Computed properties of Cs2LiLaF6 (Fm-3m)

This crystal was derived from Cs2LiLaCl6 (Fm-3m) by replacing Cl by F.

How was it computed?
r2SCAN: meta-GGA DFT (our DFT code), gave the structure
PBE0@PBE: hybrid DFT (GPAW), at the r2SCAN geometry
PBEsol: plane-wave DFT (our DFT code), relaxed for itself
SevenNet-0: machine-learned potential, relaxed for itself

Computing times, on virtual CPUs of a shared Intel Xeon (Granite Rapids) server
Method | k-points | One run
r2SCAN (our DFT code) | 5×5×5 | 44 s on 1 CPU
r2SCAN (VASP) | 5×5×5 | not given
PBEsol (our DFT code) | 5×5×5 | 21 s on 1 CPU
SCAN (VASP) | 5×5×5 | not given
PBE0@PBE (GPAW) | 3×3×3 | not given
SevenNet-0 | n/a | under 1 s on 1 CPU
One run is the wall time to compute the 10-atom cell from scratch, at fixed geometry with those k-points, plus any analysis of its bands, orbitals and charges, which differs between methods.

Where are the atoms?
data_Cs2LiLaF6
_symmetry_space_group_name_H-M 'Fm-3m'
_symmetry_Int_Tables_number 225
_cell_length_a 8.977
_cell_length_b 8.977
_cell_length_c 8.977
_cell_angle_alpha 90
_cell_angle_beta 90
_cell_angle_gamma 90
loop_
_atom_site_label
_atom_site_fract_x
_atom_site_fract_y
_atom_site_fract_z
Li1 0 0 0.5
F1 0 0 0.2594
Cs1 0.25 0.25 0.25
La1 0 0 0

Li has 6 F at 2.16 Å; La has 6 F at 2.33 Å.

What does the calculation predict?
Band gap (eV): r2SCAN gives 7.40, PBE0@PBE gives 10.01, PBEsol gives 6.78
Formation energy (eV/atom): r2SCAN gives −3.540, PBEsol gives −3.297, SevenNet-0 gives −3.289
Volume per atom (Å³): r2SCAN gives 18.08, PBEsol gives 17.82, SevenNet-0 gives 18.99
Mean static permittivity: PBEsol gives 11.8
Bulk modulus (GPa): PBEsol gives 35, SevenNet-0 gives 33
Long-wavelength refractive index: PBEsol gives 1.58
Shear modulus (GPa): PBEsol gives 11, SevenNet-0 gives 9

In r2SCAN the gap is nearly direct; the valence edge is mainly F p; the conduction edge is mainly La f. LDA in the program GPAW disagrees on the volume per atom, giving 16.48 Å³.

What is known of its stability?
At 0 K, r2SCAN finds no imaginary vibration at the zone centre.